Relaxed structures: NiI2

One point defect at a time was put into NiI2: I vacancy; I interstitial; Li interstitial. The perfect cell has 24 atoms. Its lattice was held, and the atoms relaxed.

NiI2 (R-3m), spin-polarized, relaxed in rev-vdW-DF2 (VASP):
{"group": "R-3m", "cell": {"a": 3.922, "c": 18.943}, "sites": [["I", "6c", 0, 0, 0.2538], ["Ni", "3a", 0, 0, 0]]}

NiI2 (R-3m), spin-polarized, relaxed in r2SCAN+rVV10 (VASP):
{"group": "R-3m", "cell": {"a": 3.931, "c": 19.722}, "sites": [["I", "6c", 0, 0, 0.2557], ["Ni", "3a", 0, 0, 0]]}

A neutral I vacancy in NiI2 (R-3m), 24-atom cell, spin-polarized, relaxed in rev-vdW-DF2 (VASP):
{"group": "R3m", "cell": {"a": 7.845, "c": 37.885}, "sites": [["I", "3a", 0, 0, 0.122], ["I", "3a", 0, 0, 0.3733], ["I", "3a", 0, 0, 0.6268], ["I", "9b", 0.0015, 0.5008, 0.3731], ["I", "9b", 0.0017, 0.5009, 0.6269], ["I", "9b", 0.0053, 0.5027, 0.8733], ["I", "9b", 0.1702, 0.3404, 0.4636], ["Ni", "3a", 0, 0, 0.0005], ["Ni", "3a", 0, 0, 0.5015], ["Ni", "9b", 0.1667, 0.3334, 0.3332], ["Ni", "9b", 0.1803, 0.3606, 0.8308]]}

A neutral I interstitial in NiI2 (R-3m), 24-atom cell, spin-polarized, relaxed in rev-vdW-DF2 (VASP):
{"group": "R-3m", "cell": {"a": 7.845, "c": 37.885}, "sites": [["I", "3b", 0, 0, 0.5], ["I", "6c", 0, 0, 0.1194], ["I", "6c", 0, 0, 0.374], ["I", "18h", 0.004, 0.502, 0.6287], ["I", "18h", 0.0272, 0.5136, 0.8856], ["Ni", "6c", 0, 0, 0.2602], ["Ni", "18h", 0.0054, 0.5027, 0.7448]]}

A neutral Li interstitial in NiI2 (R-3m), 24-atom cell, spin-polarized, relaxed in rev-vdW-DF2 (VASP):
{"group": "R-3m", "cell": {"a": 7.845, "c": 37.885}, "sites": [["I", "6c", 0, 0, 0.1224], ["I", "6c", 0, 0, 0.376], ["I", "18h", 0.001, 0.5005, 0.8779], ["I", "18h", 0.0018, 0.5009, 0.6243], ["Li", "3b", 0, 0, 0.5], ["Ni", "6c", 0, 0, 0.2541], ["Ni", "18h", 0.003, 0.5015, 0.7485]]}

A neutral Li interstitial in NiI2 (R-3m), 24-atom cell, spin-polarized, relaxed in r2SCAN+rVV10 (VASP):
{"group": "R-3m", "cell": {"a": 7.863, "c": 39.444}, "sites": [["I", "6c", 0, 0, 0.1226], ["I", "6c", 0, 0, 0.3782], ["I", "18h", 0.0001, 0.5, 0.6217], ["I", "18h", 0.0011, 0.5006, 0.123], ["Li", "3a", 0, 0, 0], ["Ni", "6c", 0, 0, 0.2467], ["Ni", "18h", 0.0033, 0.5017, 0.2489]]}
